Relaxed structures: Ge7Si

In Ge7Si, every Si atom was replaced by C or Sn. Each began in the structure of Ge7Si, and the atoms and the lattice relaxed within its symmetry.

Ge7C (P3m1), relaxed in PBE (GPAW):
{"group": "P3m1", "cell": {"a": 3.885, "c": 12.834}, "sites": [["C", "1b", "1/3", "2/3", 0.1594], ["Ge", "1a", 0, 0, 0.1159], ["Ge", "1a", 0, 0, 0.3928], ["Ge", "1a", 0, 0, 0.5845], ["Ge", "1a", 0, 0, 0.9219], ["Ge", "1b", "1/3", "2/3", 0.318], ["Ge", "1c", "2/3", "1/3", 0.6567], ["Ge", "1c", "2/3", "1/3", 0.8509]]}
